Relaxed structures: Mg3Ag4In

In Mg3Ag4In, one Ag atom in 16 (14-fold site) was replaced by Li, Cu or Au. All runs used one cell of 32 atoms, in which the atoms and the lattice relaxed.

Mg3Ag4In (R-3m), relaxed in PBEsol (VASP):
{"group": "R-3m", "cell": {"a": 4.662, "c": 22.905}, "sites": [["Ag", "6c", 0, 0, 0.1265], ["Ag", "6c", 0, 0, 0.3766], ["In", "3a", 0, 0, 0], ["Mg", "3b", 0, 0, 0.5], ["Mg", "6c", 0, 0, 0.2495]]}

Li substituting for Ag (14-fold site) in Mg3Ag4In (R-3m), 1 in 16, relaxed in PBEsol (VASP):
{"group": "R3m", "cell": {"a": 9.328, "c": 22.92}, "sites": [["Ag", "3a", 0, 0, 0.3758], ["Ag", "3a", 0, 0, 0.6232], ["Ag", "3a", 0, 0, 0.8747], ["Ag", "9b", 0.0028, 0.5014, 0.8727], ["Ag", "9b", 0.1668, 0.3337, 0.46], ["Ag", "9b", 0.1671, 0.3342, 0.9565], ["Ag", "9b", 0.1681, 0.3363, 0.7113], ["In", "3a", 0, 0, 0.0004], ["In", "9b", 0.1674, 0.3349, 0.3333], ["Li", "3a", 0, 0, 0.1234], ["Mg", "3a", 0, 0, 0.2497], ["Mg", "3a", 0, 0, 0.5001], ["Mg", "3a", 0, 0, 0.7506], ["Mg", "9b", 0.0009, 0.5004, 0.2499], ["Mg", "9b", 0.003, 0.5015, 0.5005], ["Mg", "9b", 0.1688, 0.3376, 0.0833]]}

Cu substituting for Ag (14-fold site) in Mg3Ag4In (R-3m), 1 in 16, relaxed in PBEsol (VASP):
{"group": "R3m", "cell": {"a": 9.303, "c": 22.825}, "sites": [["Ag", "3a", 0, 0, 0.3766], ["Ag", "3a", 0, 0, 0.6237], ["Ag", "3a", 0, 0, 0.8746], ["Ag", "9b", 0.0003, 0.5001, 0.1265], ["Ag", "9b", 0.0005, 0.5003, 0.6231], ["Ag", "9b", 0.0016, 0.5008, 0.3766], ["Ag", "9b", 0.167, 0.334, 0.2068], ["Cu", "3a", 0, 0, 0.1255], ["In", "3a", 0, 0, 0.0032], ["In", "9b", 0.0011, 0.5005, 0.9999], ["Mg", "3a", 0, 0, 0.2467], ["Mg", "3a", 0, 0, 0.4998], ["Mg", "3a", 0, 0, 0.7514], ["Mg", "9b", 0.0053, 0.5026, 0.7511], ["Mg", "9b", 0.1669, 0.3338, 0.5828], ["Mg", "9b", 0.1694, 0.3388, 0.8327]]}

Au substituting for Ag (14-fold site) in Mg3Ag4In (R-3m), 1 in 16, relaxed in PBEsol (VASP):
{"group": "R3m", "cell": {"a": 9.321, "c": 22.899}, "sites": [["Ag", "3a", 0, 0, 0.3772], ["Ag", "3a", 0, 0, 0.6234], ["Ag", "3a", 0, 0, 0.8729], ["Ag", "9b", 0.0003, 0.5002, 0.1264], ["Ag", "9b", 0.0005, 0.5002, 0.6234], ["Ag", "9b", 0.0025, 0.5013, 0.3756], ["Ag", "9b", 0.1683, 0.3367, 0.2075], ["Au", "3a", 0, 0, 0.1282], ["In", "3a", 0, 0, 0.0005], ["In", "9b", 0.0013, 0.5006, 0.0001], ["Mg", "3a", 0, 0, 0.2488], ["Mg", "3a", 0, 0, 0.4998], ["Mg", "3a", 0, 0, 0.7506], ["Mg", "9b", 0.0043, 0.5021, 0.7511], ["Mg", "9b", 0.1672, 0.3344, 0.5826], ["Mg", "9b", 0.1681, 0.3363, 0.8329]]}

Au substituting for Ag (14-fold site) in Mg3Ag4In (R-3m), 1 in 16, relaxed in r2SCAN (VASP):
{"group": "R3m", "cell": {"a": 9.378, "c": 23.063}, "sites": [["Ag", "3a", 0, 0, 0.1274], ["Ag", "3a", 0, 0, 0.377], ["Ag", "3a", 0, 0, 0.6224], ["Ag", "9b", 0.004, 0.502, 0.1259], ["Ag", "9b", 0.1668, 0.3337, 0.2067], ["Ag", "9b", 0.1669, 0.3338, 0.7103], ["Ag", "9b", 0.1681, 0.3363, 0.9576], ["Au", "3a", 0, 0, 0.8713], ["In", "3a", 0, 0, 0.9994], ["In", "9b", 0.1674, 0.3348, 0.3332], ["Mg", "3a", 0, 0, 0.2493], ["Mg", "3a", 0, 0, 0.5003], ["Mg", "3a", 0, 0, 0.7514], ["Mg", "9b", 0.0013, 0.5007, 0.7509], ["Mg", "9b", 0.0036, 0.5018, 0.5005], ["Mg", "9b", 0.1693, 0.3386, 0.5821]]}
